Relaxed structures: KTl

Films of KTl were cut with (10-10) or (11-20) faces. Each has the bulk's composition, and bare surfaces. The in-plane lattice was held at the bulk's, and all atoms relaxed.

The (10-10) surface of KTl (P63/mmc), 13.9 Å film, relaxed in r2SCAN:
24
Lattice="5.3803 0 0 0 12.4288 0 0 0 25.3317" pbc="T T F"
K 0 7.017 6.34
K 0 11.626 6.34
Tl 0 3.107 6.51
Tl 2.69 9.322 7.685
Tl 2.69 3.107 8.172
Tl 0 9.322 9.28
K 0 1.135 9.795
K 0 5.079 9.795
K 2.69 7.386 10.943
K 2.69 11.257 10.943
Tl 2.69 3.107 11.267
Tl 0 9.322 12.421
Tl 0 3.107 12.91
Tl 2.69 9.322 14.065
K 2.69 1.172 14.389
K 2.69 5.043 14.389
K 0 7.35 15.537
K 0 11.294 15.537
Tl 0 3.107 16.052
Tl 2.69 9.322 17.16
Tl 2.69 3.107 17.647
Tl 0 9.322 18.822
K 0 0.802 18.992
K 0 5.412 18.992

The (10-10) surface of KTl (P63/mmc), 13.9 Å film, relaxed in PBEsol:
24
Lattice="5.3328 0 0 0 12.3876 0 0 0 25.3317" pbc="T T F"
K 0 7.002 6.405
K 0 11.579 6.405
Tl 0 3.097 6.557
Tl 2.666 9.291 7.737
Tl 2.666 3.097 8.182
Tl 0 9.291 9.331
K 0 1.141 9.798
K 0 5.053 9.798
K 2.666 7.364 10.975
K 2.666 11.217 10.975
Tl 2.666 3.097 11.249
Tl 0 9.291 12.436
Tl 0 3.097 12.896
Tl 2.666 9.291 14.083
K 2.666 1.171 14.357
K 2.666 5.023 14.357
K 0 7.335 15.534
K 0 11.247 15.534
Tl 0 3.097 16
Tl 2.666 9.291 17.15
Tl 2.666 3.097 17.595
Tl 0 9.291 18.775
K 0 0.809 18.926
K 0 5.385 18.926

The (11-20) surface of KTl (P63/mmc), 10.7 Å film, relaxed in r2SCAN:
32
Lattice="12.4288 0 0 0 9.3189 0 0 0 21.0097" pbc="T T F"
K 0.917 2.002 6.062
K 5.297 2.002 6.062
K 7.132 7.317 6.062
K 11.511 7.317 6.062
Tl 9.322 1.148 6.394
Tl 3.107 8.171 6.394
Tl 9.322 4.087 6.702
Tl 3.107 5.232 6.702
Tl 3.107 3.2 8.94
Tl 9.322 6.119 8.94
Tl 3.107 0.105 9.219
K 7.243 2.911 9.244
K 11.4 2.911 9.244
K 1.029 6.408 9.244
K 5.185 6.408 9.244
Tl 9.322 9.213 9.219
K 1.029 1.748 11.766
K 5.185 1.748 11.766
Tl 9.322 4.554 11.79
Tl 3.107 4.765 11.79
K 7.243 7.57 11.766
K 11.4 7.57 11.766
Tl 9.322 1.459 12.069
Tl 3.107 7.86 12.069
Tl 3.107 0.572 14.308
Tl 9.322 8.747 14.308
Tl 3.107 3.512 14.615
Tl 9.322 5.807 14.615
K 7.132 2.658 14.948
K 11.511 2.658 14.948
K 0.917 6.661 14.948
K 5.297 6.661 14.948

The (11-20) surface of KTl (P63/mmc), 10.7 Å film, relaxed in PBEsol:
32
Lattice="12.3876 0 0 0 9.2367 0 0 0 21.0097" pbc="T T F"
K 0.916 1.986 6.097
K 5.278 1.986 6.097
K 7.11 7.251 6.097
K 11.472 7.251 6.097
Tl 9.291 1.129 6.426
Tl 3.097 8.108 6.426
Tl 9.291 4.061 6.729
Tl 3.097 5.176 6.729
Tl 3.097 3.163 8.954
Tl 9.291 6.073 8.954
Tl 3.097 0.103 9.235
K 7.225 2.89 9.246
K 11.356 2.89 9.246
K 1.031 6.347 9.246
K 5.163 6.347 9.246
Tl 9.291 9.134 9.235
K 1.031 1.728 11.763
K 5.163 1.728 11.763
Tl 9.291 4.515 11.774
Tl 3.097 4.721 11.774
K 7.225 7.508 11.763
K 11.356 7.508 11.763
Tl 9.291 1.455 12.056
Tl 3.097 7.782 12.056
Tl 3.097 0.558 14.281
Tl 9.291 8.679 14.281
Tl 3.097 3.49 14.584
Tl 9.291 5.747 14.584
K 7.11 2.633 14.912
K 11.472 2.633 14.912
K 0.916 6.604 14.912
K 5.278 6.604 14.912
